Magnetic moments of Ag2NiMn3O8 (P63mc)

The starting structure is that of Li2MnV3O8 (P31c), with Mn replaced by Ni, V replaced by Mn, and Li replaced by Ag.

VASP relaxed the atoms and the lattice in PBE+U, with PBE PAW potentials (O, Mn_pv, Ni_pv, Ag), a 520 eV cutoff, Gaussian smearing of 0.05 eV, U = 3.9 eV on Mn d, U = 6.2 eV on Ni d and 5×5×2 k-points along the computed cell's own vectors. r2SCAN was run once at that geometry, with no U, from the same starting spins. The spins are collinear and spin–orbit coupling is left out, so no moment has an orbital part. An atom's moment is the part within a sphere round it, so the atoms' moments needn't add up to the cell's. In a test, such moments on V to Ni lay typically 0.2 to 0.4 μB from measured ordered moments. In a test, a search of spin orders like the one below ended with antiparallel spins for three in four known antiferromagnets, and with parallel ones for seven in eight ferromagnets.

Computing times, on virtual CPUs of a shared server
Method | k-points | Work | Runs | Total CPU time
PBE+U (VASP) | 5×5×2 | 1 cell of 28 atoms, relaxed | 12 | 8.9 h
r2SCAN (VASP) | 5×5×2 | 1 cell of 28 atoms, fixed geometry | 1 | 59 min
A total includes any relaxation, mostly from another method's geometry, and further runs for band edges, spin states, other properties or references, whose cells and meshes can differ.

A machine-learned potential finds that the relaxed structure, once disturbed, distorts and gains about 24 meV per atom or more. In a metal, r2SCAN tends to overstate moments. The PBE+U formation energy is against the pure elements, each relaxed by the same method but with no U on Mn or Ni. It includes the fitted corrections of Wang et al. (2021) that the Materials Project uses: −0.687 eV for each O, −1.668 eV for each Mn and −2.541 eV for each Ni. In a test on known compounds, such values lay typically 0.05 eV per atom from measured enthalpies, and over 0.18 in one case of ten. It doesn't show whether the crystal is stable against other compounds.

The crystal is hexagonal (P63mc). Its 28-atom cell in JSON:
{"lattice_angstrom": [[5.9444, 0.0, 0.0], [-2.9722, 5.148, 0.0], [0.0, 0.0, 10.595]], "species": ["O", "O", "O", "O", "O", "O", "O", "O", "O", "O", "O", "O", "O", "O", "O", "O", "Mn", "Mn", "Mn", "Mn", "Mn", "Mn", "Ni", "Ni", "Ag", "Ag", "Ag", "Ag"], "fractional": [[0.1684, 0.8316, 0.6183], [0.0503, 0.5251, 0.3219], [0.3333, 0.6667, 0.1205], [0.0, 0.0, 0.2903], [0.0, 0.0, 0.7903], [0.1684, 0.3367, 0.6183], [0.4749, 0.9497, 0.3219], [0.4749, 0.5251, 0.3219], [0.3367, 0.1684, 0.1183], [0.6633, 0.8316, 0.6183], [0.5251, 0.4749, 0.8219], [0.5251, 0.0503, 0.8219], [0.6667, 0.3333, 0.6205], [0.8316, 0.6633, 0.1183], [0.9497, 0.4749, 0.8219], [0.8316, 0.1684, 0.1183], [0.1703, 0.8297, 0.2129], [0.1703, 0.3405, 0.2129], [0.6595, 0.8297, 0.2129], [0.3405, 0.1703, 0.7129], [0.8297, 0.6595, 0.7129], [0.8297, 0.1703, 0.7129], [0.3333, 0.6667, 0.4914], [0.6667, 0.3333, 0.9914], [0.3333, 0.6667, 0.9117], [0.0, 0.0, 0.9805], [0.0, 0.0, 0.4805], [0.6667, 0.3333, 0.4117]]}

Spin moments in μB, in the same order of atoms:
PBE+U: −0.07 −0.12 −0.13 −0.13 −0.13 −0.07 −0.12 −0.12 −0.07 −0.07 −0.12 −0.12 −0.13 −0.07 −0.12 −0.07 3.38 3.38 3.38 3.38 3.38 3.38 1.80 1.80 −0.14 −0.06 −0.06 −0.14
r2SCAN: 0.04 0.00 −0.04 −0.04 −0.04 0.04 0.00 0.00 0.04 0.04 0.00 0.00 −0.04 0.04 0.00 0.04 3.04 3.04 3.04 3.04 3.04 3.04 1.66 1.66 −0.05 0.01 0.01 −0.05

Net spin moment of the 28-atom cell: PBE+U gives 22.00 μB, r2SCAN gives 22.01 μB
Formation energy: PBE+U gives −1.305 eV/atom
Volume: PBE+U gives 11.58 Å³ per atom

In PBE+U the state given has parallel spins, and no gap or one of under 0.1 eV. Its spins started with sizes of 5 μB on Mn and 1 μB on Ni. The crystal was first relaxed from a start with parallel spins, and two other patterns of signs were then tried at that geometry. The first state is the one given. The nearest other had antiparallel spins that don't cancel, with a net moment of 14.00 μB for this cell, and lay 4 meV per atom of Mn or Ni above it. So small a difference leaves the true order open. The relaxation kept the symmetry of the atoms and their starting spins. Any distortions of under 0.02 Å were then averaged out. The crystal started in the space group P31c and ended in P63mc.